Relaxed structures: In5AlAs4Sb2

Shear strain was applied to In5AlAs4Sb2 between [010] and [100]. The strain is the decrease of the right angle between them, in hundredths of a radian. Indices refer to the conventional cell of the ordered crystal (Pmm2). Only the atoms relaxed in the strained cells.

In5AlAs4Sb2 (Pmm2), relaxed in TM (VASP):
{"group": "Pmm2", "cell": {"a": 4.344, "b": 13.094, "c": 6.141}, "sites": [["Al", "1c", 0.5, 0, 0.5128], ["As", "1a", 0, 0, 0.7192], ["As", "1d", 0.5, 0.5, 0.2543], ["As", "2g", 0, 0.3371, 0.7563], ["In", "1b", 0, 0.5, 0.0104], ["In", "2g", 0, 0.1632, 0.9761], ["In", "2h", 0.5, 0.3401, 0.5108], ["Sb", "2h", 0.5, 0.1622, 0.2584]]}

In5AlAs4Sb2 (Pmm2), +1.8% shear strain between [010] and [100], relaxed in r2SCAN (VASP):
{"group": "P2", "cell": {"a": 4.37, "b": 6.181, "c": 13.159, "beta": 91.03}, "sites": [["Al", "1c", 0.5, 0.5114, 0], ["As", "1a", 0, 0.7196, 0], ["As", "1d", 0.5, 0.2555, 0.5], ["As", "2e", 0, 0.7562, 0.6629], ["In", "1b", 0, 0.0116, 0.5], ["In", "2e", 0.0005, 0.9763, 0.1633], ["In", "2e", 0.4999, 0.5113, 0.3397], ["Sb", "2e", 0.4994, 0.2572, 0.8377]]}

In5AlAs4Sb2 (Pmm2), +1.8% shear strain between [010] and [100], relaxed in PBEsol (GPAW):
{"group": "P2", "cell": {"a": 4.344, "b": 6.145, "c": 13.099, "beta": 91.03}, "sites": [["Al", "1c", 0.5, 0.5109, 0], ["As", "1a", 0, 0.7212, 0], ["As", "1d", 0.5, 0.2555, 0.5], ["As", "2e", 0.0004, 0.7563, 0.663], ["In", "1b", 0, 0.0113, 0.5], ["In", "2e", 0.0005, 0.9762, 0.1635], ["In", "2e", 0.4996, 0.511, 0.3397], ["Sb", "2e", 0.4994, 0.2571, 0.8372]]}

In5AlAs4Sb2 (Pmm2), +1.8% shear strain between [010] and [100], relaxed in TM (VASP):
{"group": "P2", "cell": {"a": 4.343, "b": 6.14, "c": 13.096, "beta": 91.03}, "sites": [["Al", "1c", 0.5, 0.5126, 0], ["As", "1a", 0, 0.719, 0], ["As", "1d", 0.5, 0.2543, 0.5], ["As", "2e", 0.0006, 0.7564, 0.337], ["In", "1b", 0, 0.0103, 0.5], ["In", "2e", 0.0011, 0.9761, 0.1631], ["In", "2e", 0.4994, 0.511, 0.6598], ["Sb", "2e", 0.4989, 0.2584, 0.8377]]}

In5AlAs4Sb2 (Pmm2), +3.6% shear strain between [010] and [100], relaxed in r2SCAN (VASP):
{"group": "P2", "cell": {"a": 4.371, "b": 6.181, "c": 13.16, "beta": 92.06}, "sites": [["Al", "1c", 0.5, 0.5114, 0], ["As", "1a", 0, 0.7196, 0], ["As", "1d", 0.5, 0.2555, 0.5], ["As", "2e", 0.0001, 0.7562, 0.6629], ["In", "1b", 0, 0.0116, 0.5], ["In", "2e", 0.0011, 0.9763, 0.1633], ["In", "2e", 0.4998, 0.5112, 0.3397], ["Sb", "2e", 0.4988, 0.2572, 0.8377]]}

In5AlAs4Sb2 (Pmm2), +3.6% shear strain between [010] and [100], relaxed in PBEsol (GPAW):
{"group": "P2", "cell": {"a": 4.345, "b": 6.145, "c": 13.101, "beta": 92.06}, "sites": [["Al", "1c", 0.5, 0.5109, 0], ["As", "1a", 0, 0.7212, 0], ["As", "1d", 0.5, 0.2554, 0.5], ["As", "2e", 0.0006, 0.7562, 0.663], ["In", "1b", 0, 0.0113, 0.5], ["In", "2e", 0.0011, 0.9763, 0.1635], ["In", "2e", 0.4993, 0.511, 0.3397], ["Sb", "2e", 0.4989, 0.2571, 0.8373]]}

In5AlAs4Sb2 (Pmm2), +3.6% shear strain between [010] and [100], relaxed in TM (VASP):
{"group": "P2", "cell": {"a": 4.344, "b": 6.14, "c": 13.098, "beta": 92.06}, "sites": [["Al", "1c", 0.5, 0.5124, 0], ["As", "1a", 0, 0.7185, 0], ["As", "1d", 0.5, 0.2547, 0.5], ["As", "2e", 0.0004, 0.7567, 0.3368], ["In", "1b", 0, 0.0104, 0.5], ["In", "2e", 0.0017, 0.9761, 0.1628], ["In", "2e", 0.4996, 0.5111, 0.6601], ["Sb", "2e", 0.4982, 0.2582, 0.8378]]}

In5AlAs4Sb2 (Pmm2), +5.4% shear strain between [010] and [100], relaxed in r2SCAN (VASP):
{"group": "P2", "cell": {"a": 4.372, "b": 6.181, "c": 13.163, "beta": 93.09}, "sites": [["Al", "1c", 0.5, 0.5115, 0], ["As", "1a", 0, 0.7196, 0], ["As", "1d", 0.5, 0.2555, 0.5], ["As", "2e", 0, 0.7562, 0.3371], ["In", "1b", 0, 0.0116, 0.5], ["In", "2e", 0.0018, 0.9763, 0.1634], ["In", "2e", 0.4999, 0.5112, 0.3398], ["Sb", "2e", 0.4981, 0.2572, 0.8377]]}

In5AlAs4Sb2 (Pmm2), +5.4% shear strain between [010] and [100], relaxed in PBEsol (GPAW):
{"group": "P2", "cell": {"a": 4.345, "b": 6.145, "c": 13.103, "beta": 93.09}, "sites": [["Al", "1c", 0.5, 0.511, 0], ["As", "1a", 0, 0.7212, 0], ["As", "1d", 0.5, 0.2553, 0.5], ["As", "2e", 0.0007, 0.7562, 0.663], ["In", "1b", 0, 0.0112, 0.5], ["In", "2e", 0.0016, 0.9763, 0.1635], ["In", "2e", 0.4992, 0.511, 0.3397], ["Sb", "2e", 0.4983, 0.2571, 0.8373]]}

In5AlAs4Sb2 (Pmm2), +5.4% shear strain between [010] and [100], relaxed in TM (VASP):
{"group": "P2", "cell": {"a": 4.345, "b": 6.14, "c": 13.1, "beta": 93.09}, "sites": [["Al", "1c", 0.5, 0.5127, 0], ["As", "1a", 0, 0.7189, 0], ["As", "1d", 0.5, 0.2547, 0.5], ["As", "2e", 0.0008, 0.7566, 0.3369], ["In", "1b", 0, 0.0105, 0.5], ["In", "2e", 0.0026, 0.976, 0.1629], ["In", "2e", 0.4991, 0.5108, 0.6601], ["Sb", "2e", 0.4971, 0.2582, 0.8379]]}
